Orthorhombic PtNiCu2Al4 from first principles

The starting structure is that of AlCu (Pm-3m), with 1/4 of the Cu replaced by Ni and 1/4 of the Cu replaced by Pt in one ordered arrangement.

Method
PBE: plane-wave DFT (VASP), gave the structure
PET-OMat-S: machine-learned potential, relaxed for itself

Computing times, on virtual CPUs of a shared server
Method | k-points | One run
PBE (VASP) | 13×7×7 | 3.9 min on 1 CPU
r2SCAN+rVV10 (VASP) | 13×7×7 | 5.6 min on 6 CPUs
PET-OMat-S | n/a | under 1 s on 1 CPU
One run is the wall time to compute the 8-atom cell from scratch, at fixed geometry with those k-points, plus any analysis of its bands, orbitals and charges, which differs between methods.

The density of states is a broadened average over interpolated bands, and can be 20% or more from the value at the Fermi level itself. The properties listed below are for a state with no moment on Ni.

Properties
Property | Method and value
Formation energy (eV/atom) | PBE gives −0.512, PET-OMat-S gives −0.509
Volume per atom (Å³) | PBE gives 13.40, PET-OMat-S gives 13.35
Bulk modulus (GPa) | PET-OMat-S gives 140
Density of states at E_F (states/eV per atom) | PBE gives 0.24
Shear modulus (GPa) | PET-OMat-S gives 44
Highest phonon at Γ (cm⁻¹) | PET-OMat-S gives 369

It has no band gap in PBE. Local-orbital PBE in the program SIESTA disagrees on the shear modulus, giving 64 GPa. The force field EAM has no result, as it relaxes the parent to another structure.

Stability
At 0 K, local-orbital PBE in the program SIESTA finds no imaginary vibration at the zone centre.

Structure
The crystal is orthorhombic (Pmmm). Its primitive cell in extended XYZ format, in Å:
8
Lattice="3.0038 0 0 0 0 -6.0227 0 5.9267 0" pbc="T T T"
Al 0 4.458 -4.45
Al 0 1.468 -4.45
Al 0 4.458 -1.573
Al 0 1.468 -1.573
Ni 1.502 0 -3.011
Cu 1.502 2.963 0
Cu 1.502 2.963 -3.011
Pt 1.502 0 0